Relaxed structures: In2Ga4As5Sb

In In2Ga4As5Sb, one Ga atom in 8 (site 1 of 4) was replaced by Si, Fe or Sn. All runs used one cell of 24 atoms, in which the atoms and the lattice relaxed.

Si substituting for Ga (site 1 of 4) in In2Ga4As5Sb (Pm), 1 in 8, relaxed in r2SCAN:
24
Lattice="0 8.3353 0 7.2673 -4.1676 0.0099 -0.014 -4.1676 -10.2003" pbc="T T T"
Ga 7.215 -4.168 -10.072
Si -0.008 4.168 -10.057
As 4.791 -4.168 -9.371
As 1.206 -2.124 -9.39
As 4.838 0 -9.382
As 1.206 2.124 -9.39
Ga 4.798 -4.168 -6.888
Ga 4.814 0 -6.876
In 1.232 -2.102 -6.74
In 1.232 2.102 -6.74
As 5.932 -2.094 -6.122
As 5.932 2.094 -6.122
As 2.543 0 -5.865
As 2.563 4.168 -5.829
In 5.92 -2.083 -3.504
In 5.92 2.083 -3.504
Ga 2.543 0 -3.372
Ga 2.538 4.168 -3.361
As 3.543 -2.083 -2.479
As 3.543 2.083 -2.479
Sb 0.089 4.168 -2.498
Sb 0.09 0 -2.434
Ga 3.639 -2.064 -0.011
Ga 3.639 2.064 -0.011

Si substituting for Ga (site 1 of 4) in In2Ga4As5Sb (Pm), 1 in 8, relaxed in PBEsol:
24
Lattice="0 8.3127 0 7.244 -4.1563 0.0071 -0.0102 -4.1563 -10.1726" pbc="T T T"
Ga 7.193 -4.156 -10.046
Si -0.008 4.156 -10.029
As 1.206 -2.117 -9.365
As 4.826 0 -9.359
As 1.206 2.117 -9.365
As 4.779 -4.156 -9.346
Ga 4.787 -4.156 -6.87
Ga 4.804 0 -6.857
In 1.231 -2.098 -6.722
In 1.231 2.098 -6.722
As 5.918 -2.088 -6.107
As 5.918 2.088 -6.107
As 2.536 0 -5.854
As 2.558 4.156 -5.815
In 5.901 -2.078 -3.496
In 5.901 2.078 -3.496
Ga 2.536 0 -3.368
Ga 2.532 4.156 -3.355
As 3.53 -2.077 -2.473
As 3.53 2.077 -2.473
Sb 0.089 4.156 -2.492
Sb 0.09 0 -2.427
Ga 3.628 -2.058 -0.011
Ga 3.628 2.058 -0.011

Fe substituting for Ga (site 1 of 4) in In2Ga4As5Sb (Pm), 1 in 8, spin-polarized, relaxed in r2SCAN:
24
Lattice="0 8.2197 0 7.2851 -4.1099 0.022 -0.0312 -4.1099 -10.192" pbc="T T T"
Ga 3.595 -2.031 -10.167
Ga 3.595 2.031 -10.167
Ga -0.028 0 -10.053
Fe 7.228 0 -9.911
As 4.793 -4.11 -9.382
As 1.209 -2.075 -9.406
As 4.796 0 -9.363
As 1.209 2.075 -9.406
Ga 4.785 -4.11 -6.909
Ga 4.769 0 -6.891
In 1.236 -2.049 -6.778
In 1.236 2.049 -6.778
As 5.945 -2.06 -6.138
As 5.945 2.06 -6.138
As 2.548 0 -5.807
As 2.556 4.11 -5.838
In 5.926 -2.103 -3.533
In 5.926 2.103 -3.533
Ga 2.536 4.11 -3.372
Ga 2.527 0 -3.345
As 3.566 -2.062 -2.458
As 3.566 2.062 -2.458
Sb 0.085 4.11 -2.495
Sb 0.12 0 -2.313

Fe substituting for Ga (site 1 of 4) in In2Ga4As5Sb (Pm), 1 in 8, spin-polarized, relaxed in PBEsol:
24
Lattice="0 8.1764 0 7.2268 -4.0882 0.0323 -0.0455 -4.0882 -10.1637" pbc="T T T"
Ga 3.557 -2.01 -10.119
Ga 3.557 2.01 -10.119
Ga -0.032 0 -10.01
Fe 7.171 0 -9.89
As 4.744 -4.088 -9.355
As 1.163 -2.101 -9.39
As 4.816 0 -9.35
As 1.163 2.101 -9.39
Ga 4.733 -4.088 -6.892
Ga 4.73 0 -6.873
In 1.218 -2.042 -6.772
In 1.218 2.042 -6.772
As 5.889 -2.053 -6.115
As 5.889 2.053 -6.115
As 2.512 0 -5.791
As 2.522 4.088 -5.816
In 5.873 -2.101 -3.523
In 5.873 2.101 -3.523
Ga 2.506 4.088 -3.36
Ga 2.495 0 -3.333
Sb 0.067 4.088 -2.479
As 3.524 -2.052 -2.435
As 3.524 2.052 -2.435
Sb 0.099 0 -2.245

Sn substituting for Ga (site 1 of 4) in In2Ga4As5Sb (Pm), 1 in 8, relaxed in r2SCAN:
24
Lattice="0 8.4074 0 7.3369 -4.2037 0.0058 -0.0084 -4.2037 -10.2583" pbc="T T T"
Ga 7.298 -4.204 -10.127
Sn 7.313 0 -10.111
As 4.846 -4.204 -9.421
As 1.31 -1.996 -9.379
As 4.713 0 -9.394
As 1.31 1.996 -9.379
Ga 4.849 -4.204 -6.922
Ga 4.833 0 -6.907
In 1.257 -2.097 -6.727
In 1.257 2.097 -6.727
As 5.988 -2.096 -6.196
As 5.988 2.096 -6.196
As 2.591 0 -5.853
As 2.59 4.204 -5.871
In 5.964 -2.063 -3.567
In 5.964 2.063 -3.567
Ga 2.604 0 -3.383
Ga 2.559 4.204 -3.386
Sb 0.093 0 -2.659
As 3.587 -2.108 -2.492
As 3.587 2.108 -2.492
Sb 0.092 4.204 -2.504
Ga 3.67 -2.082 -0.015
Ga 3.67 2.082 -0.015

Sn substituting for Ga (site 1 of 4) in In2Ga4As5Sb (Pm), 1 in 8, relaxed in PBEsol:
24
Lattice="0 8.3813 0 7.3091 -4.1906 0.0045 -0.0065 -4.1906 -10.2338" pbc="T T T"
Ga 7.265 -4.191 -10.101
Sn 7.291 0 -10.094
As 4.828 -4.191 -9.396
As 1.307 -1.986 -9.354
As 4.699 0 -9.376
As 1.307 1.986 -9.354
Ga 4.831 -4.191 -6.905
Ga 4.819 0 -6.895
In 1.254 -2.091 -6.711
In 1.254 2.091 -6.711
As 5.968 -2.09 -6.182
As 5.968 2.09 -6.182
As 2.581 4.191 -5.855
As 2.583 0 -5.84
In 5.94 -2.052 -3.56
In 5.94 2.052 -3.56
Ga 2.598 0 -3.376
Ga 2.55 4.191 -3.378
Sb 0.09 0 -2.661
As 3.571 -2.102 -2.485
As 3.571 2.102 -2.485
Sb 0.093 4.191 -2.494
Ga 3.659 -2.072 -0.015
Ga 3.659 2.072 -0.015
